Relaxed structures: TlSeO2F

In TlSeO2F, a fraction x of the Se atoms was replaced by S. Every composition used one cell of 10 atoms with 2 of these sites, and the atoms and the lattice relaxed.

TlSeO2F (P21/m), relaxed in HSE06 (VASP):
{"group": "P2_1/m", "cell": {"a": 4.619, "b": 6.336, "c": 7.645, "beta": 105.84}, "sites": [["F", "2e", 0.1897, 0.25, 0.1158], ["O", "4f", 0.3308, 0.5429, 0.6947], ["Se", "2e", 0.396, 0.75, 0.8288], ["Tl", "2e", 0.1768, 0.75, 0.3354]]}

TlSeO2F (P21/m), relaxed in PBEsol (VASP):
{"group": "P2_1/m", "cell": {"a": 4.468, "b": 6.186, "c": 7.261, "beta": 106.18}, "sites": [["F", "2e", 0.1516, 0.25, 0.0932], ["O", "4f", 0.3337, 0.5341, 0.71], ["Se", "2e", 0.4041, 0.75, 0.8531], ["Tl", "2e", 0.1788, 0.75, 0.3342]]}

Tl2SeSO4F2 (Pm), relaxed in PBEsol (VASP):
{"group": "Pm", "cell": {"a": 4.562, "b": 6.079, "c": 7.138, "beta": 105.58}, "sites": [["F", "1a", 0.1763, 0, 0.111], ["F", "1b", 0.791, 0.5, 0.8894], ["O", "2c", 0.3309, 0.299, 0.7082], ["O", "2c", 0.6826, 0.2181, 0.3056], ["S", "1b", 0.3919, 0.5, 0.8307], ["Se", "1a", 0.6094, 0, 0.1593], ["Tl", "1a", 0.8258, 0, 0.6756], ["Tl", "1b", 0.1786, 0.5, 0.3064]]}

Tl2SeSO4F2 (Pm), relaxed in r2SCAN (VASP):
{"group": "Pm", "cell": {"a": 4.651, "b": 6.05, "c": 7.113, "beta": 105.77}, "sites": [["F", "1a", 0.1899, 0, 0.1177], ["F", "1b", 0.7823, 0.5, 0.882], ["O", "2c", 0.3273, 0.2993, 0.7097], ["O", "2c", 0.6849, 0.2176, 0.3045], ["S", "1b", 0.3922, 0.5, 0.831], ["Se", "1a", 0.6087, 0, 0.159], ["Tl", "1a", 0.8264, 0, 0.6792], ["Tl", "1b", 0.1761, 0.5, 0.3027]]}

TlSO2F (P21/m), relaxed in PBEsol (VASP):
{"group": "P2_1/m", "cell": {"a": 4.662, "b": 5.947, "c": 6.977, "beta": 105.25}, "sites": [["F", "2e", 0.2263, 0.25, 0.1264], ["O", "4f", 0.3175, 0.5451, 0.696], ["S", "2e", 0.3817, 0.75, 0.821], ["Tl", "2e", 0.1725, 0.75, 0.2932]]}

TlSO2F (P21/m), relaxed in r2SCAN (VASP):
{"group": "P2_1/m", "cell": {"a": 4.723, "b": 5.925, "c": 6.969, "beta": 105.54}, "sites": [["F", "2e", 0.2283, 0.25, 0.1314], ["O", "4f", 0.3185, 0.5455, 0.6988], ["S", "2e", 0.3856, 0.75, 0.8223], ["Tl", "2e", 0.1693, 0.75, 0.2904]]}
